Relaxed structures: Y2Ir2O7

In Y2Ir2O7, one O atom in 28 (next to 2 Ir) was replaced by F, S or Cl. All runs used one cell of 44 atoms, in which the atoms and the lattice relaxed.

Y2Ir2O7 (Fd-3m), relaxed in r2SCAN:
{"group": "Fd-3m", "origin": 2, "cell": {"a": 10.157}, "sites": [["Ir", "16c", 0, 0, 0], ["O", "8b", 0.125, 0.125, 0.625], ["O", "48f", 0.0865, 0.375, 0.375], ["Y", "16d", 0, 0, 0.5]]}

F substituting for O (next to 2 Ir) in Y2Ir2O7 (Fd-3m), 1 in 28, relaxed in r2SCAN:
{"group": "Pmm2", "cell": {"a": 7.183, "b": 7.192, "c": 10.189}, "sites": [["F", "1b", 0, 0.5, 0.0316], ["Ir", "2e", 0.2496, 0, 0.8756], ["Ir", "2f", 0.2502, 0.5, 0.3747], ["Ir", "2g", 0, 0.2409, 0.1277], ["Ir", "2h", 0.5, 0.2489, 0.6242], ["O", "1a", 0, 0, 0.2183], ["O", "1a", 0, 0, 0.5015], ["O", "1a", 0, 0, 0.7891], ["O", "1b", 0, 0.5, 0.4615], ["O", "1b", 0, 0.5, 0.7516], ["O", "1c", 0.5, 0, 0.2496], ["O", "1c", 0.5, 0, 0.5372], ["O", "1c", 0.5, 0, 0.9626], ["O", "1d", 0.5, 0.5, 0.2876], ["O", "1d", 0.5, 0.5, 0.7119], ["O", "1d", 0.5, 0.5, 0.9992], ["O", "4i", 0.2074, 0.2141, 0.9985], ["O", "4i", 0.2122, 0.2829, 0.2525], ["O", "4i", 0.288, 0.2889, 0.5003], ["O", "4i", 0.2891, 0.2119, 0.7503], ["Y", "2e", 0.2523, 0, 0.3774], ["Y", "2f", 0.259, 0.5, 0.8661], ["Y", "2g", 0, 0.2499, 0.6246], ["Y", "2h", 0.5, 0.2498, 0.1257]]}

F substituting for O (next to 2 Ir) in Y2Ir2O7 (Fd-3m), 1 in 28, relaxed in PBEsol:
{"group": "Pmm2", "cell": {"a": 7.152, "b": 7.156, "c": 10.139}, "sites": [["F", "1c", 0.5, 0, 0.9679], ["Ir", "2e", 0.2407, 0, 0.8722], ["Ir", "2f", 0.2489, 0.5, 0.3759], ["Ir", "2g", 0, 0.2495, 0.1244], ["Ir", "2h", 0.5, 0.2502, 0.6253], ["O", "1a", 0, 0, 0.2116], ["O", "1a", 0, 0, 0.4989], ["O", "1a", 0, 0, 0.7815], ["O", "1b", 0, 0.5, 0.037], ["O", "1b", 0, 0.5, 0.4635], ["O", "1b", 0, 0.5, 0.7502], ["O", "1c", 0.5, 0, 0.2481], ["O", "1c", 0.5, 0, 0.5381], ["O", "1d", 0.5, 0.5, 0.0012], ["O", "1d", 0.5, 0.5, 0.2877], ["O", "1d", 0.5, 0.5, 0.713], ["O", "4i", 0.2124, 0.2884, 0.2499], ["O", "4i", 0.2142, 0.2083, 0.001], ["O", "4i", 0.2825, 0.2132, 0.7477], ["O", "4i", 0.2884, 0.287, 0.4995], ["Y", "2e", 0.25, 0, 0.3755], ["Y", "2f", 0.2498, 0.5, 0.8743], ["Y", "2g", 0, 0.2526, 0.6224], ["Y", "2h", 0.5, 0.2594, 0.1343]]}

S substituting for O (next to 2 Ir) in Y2Ir2O7 (Fd-3m), 1 in 28, relaxed in r2SCAN:
{"group": "Pmm2", "cell": {"a": 7.171, "b": 7.336, "c": 10.213}, "sites": [["Ir", "2e", 0.2493, 0, 0.8765], ["Ir", "2f", 0.2509, 0.5, 0.3751], ["Ir", "2g", 0, 0.2371, 0.1337], ["Ir", "2h", 0.5, 0.2479, 0.6223], ["O", "1a", 0, 0, 0.2297], ["O", "1a", 0, 0, 0.5041], ["O", "1a", 0, 0, 0.7927], ["O", "1b", 0, 0.5, 0.4601], ["O", "1b", 0, 0.5, 0.7409], ["O", "1c", 0.5, 0, 0.2472], ["O", "1c", 0.5, 0, 0.5396], ["O", "1c", 0.5, 0, 0.9592], ["O", "1d", 0.5, 0.5, 0.2882], ["O", "1d", 0.5, 0.5, 0.702], ["O", "1d", 0.5, 0.5, 0.9942], ["O", "4i", 0.2134, 0.2849, 0.2552], ["O", "4i", 0.2135, 0.1974, 0.0051], ["O", "4i", 0.2886, 0.2108, 0.7501], ["O", "4i", 0.2886, 0.288, 0.4984], ["S", "1b", 0, 0.5, 0.0393], ["Y", "2e", 0.252, 0, 0.3766], ["Y", "2f", 0.2634, 0.5, 0.8547], ["Y", "2g", 0, 0.2494, 0.6218], ["Y", "2h", 0.5, 0.2497, 0.123]]}

S substituting for O (next to 2 Ir) in Y2Ir2O7 (Fd-3m), 1 in 28, relaxed in PBEsol:
{"group": "Pmm2", "cell": {"a": 7.14, "b": 7.297, "c": 10.165}, "sites": [["Ir", "2e", 0.2493, 0, 0.8764], ["Ir", "2f", 0.2509, 0.5, 0.375], ["Ir", "2g", 0, 0.2369, 0.1338], ["Ir", "2h", 0.5, 0.248, 0.6224], ["O", "1a", 0, 0, 0.2314], ["O", "1a", 0, 0, 0.5041], ["O", "1a", 0, 0, 0.7914], ["O", "1b", 0, 0.5, 0.4608], ["O", "1b", 0, 0.5, 0.7412], ["O", "1c", 0.5, 0, 0.2473], ["O", "1c", 0.5, 0, 0.5397], ["O", "1c", 0.5, 0, 0.9605], ["O", "1d", 0.5, 0.5, 0.2875], ["O", "1d", 0.5, 0.5, 0.7019], ["O", "1d", 0.5, 0.5, 0.9942], ["O", "4i", 0.2137, 0.1985, 0.005], ["O", "4i", 0.214, 0.2846, 0.2552], ["O", "4i", 0.2879, 0.2877, 0.4985], ["O", "4i", 0.2882, 0.211, 0.75], ["S", "1b", 0, 0.5, 0.038], ["Y", "2e", 0.2519, 0, 0.3766], ["Y", "2f", 0.2634, 0.5, 0.8549], ["Y", "2g", 0, 0.2493, 0.6219], ["Y", "2h", 0.5, 0.2497, 0.1229]]}

Cl substituting for O (next to 2 Ir) in Y2Ir2O7 (Fd-3m), 1 in 28, relaxed in r2SCAN:
{"group": "Pmm2", "cell": {"a": 7.184, "b": 7.316, "c": 10.218}, "sites": [["Cl", "1b", 0, 0.5, 0.0366], ["Ir", "2e", 0.2492, 0, 0.8764], ["Ir", "2f", 0.2509, 0.5, 0.3749], ["Ir", "2g", 0, 0.2323, 0.1344], ["Ir", "2h", 0.5, 0.2473, 0.6219], ["O", "1a", 0, 0, 0.2308], ["O", "1a", 0, 0, 0.5044], ["O", "1a", 0, 0, 0.7924], ["O", "1b", 0, 0.5, 0.4607], ["O", "1b", 0, 0.5, 0.7454], ["O", "1c", 0.5, 0, 0.2475], ["O", "1c", 0.5, 0, 0.5385], ["O", "1c", 0.5, 0, 0.9599], ["O", "1d", 0.5, 0.5, 0.2876], ["O", "1d", 0.5, 0.5, 0.7028], ["O", "1d", 0.5, 0.5, 0.9941], ["O", "4i", 0.2113, 0.201, 0.0035], ["O", "4i", 0.2141, 0.2821, 0.2555], ["O", "4i", 0.2878, 0.2882, 0.4989], ["O", "4i", 0.2888, 0.2116, 0.7501], ["Y", "2e", 0.2533, 0, 0.3779], ["Y", "2f", 0.2674, 0.5, 0.8523], ["Y", "2g", 0, 0.2496, 0.622], ["Y", "2h", 0.5, 0.249, 0.1237]]}

Cl substituting for O (next to 2 Ir) in Y2Ir2O7 (Fd-3m), 1 in 28, relaxed in PBEsol:
{"group": "Pmm2", "cell": {"a": 7.157, "b": 7.271, "c": 10.167}, "sites": [["Cl", "1b", 0, 0.5, 0.0357], ["Ir", "2e", 0.2492, 0, 0.8763], ["Ir", "2f", 0.2509, 0.5, 0.375], ["Ir", "2g", 0, 0.2329, 0.1342], ["Ir", "2h", 0.5, 0.2474, 0.6219], ["O", "1a", 0, 0, 0.231], ["O", "1a", 0, 0, 0.5039], ["O", "1a", 0, 0, 0.7912], ["O", "1b", 0, 0.5, 0.4614], ["O", "1b", 0, 0.5, 0.7458], ["O", "1c", 0.5, 0, 0.2478], ["O", "1c", 0.5, 0, 0.5383], ["O", "1c", 0.5, 0, 0.9608], ["O", "1d", 0.5, 0.5, 0.2871], ["O", "1d", 0.5, 0.5, 0.7029], ["O", "1d", 0.5, 0.5, 0.9939], ["O", "4i", 0.212, 0.2021, 0.0037], ["O", "4i", 0.2149, 0.2818, 0.2554], ["O", "4i", 0.287, 0.2879, 0.4992], ["O", "4i", 0.2883, 0.2116, 0.7498], ["Y", "2e", 0.2532, 0, 0.3778], ["Y", "2f", 0.2674, 0.5, 0.8525], ["Y", "2g", 0, 0.2494, 0.6222], ["Y", "2h", 0.5, 0.2491, 0.1236]]}
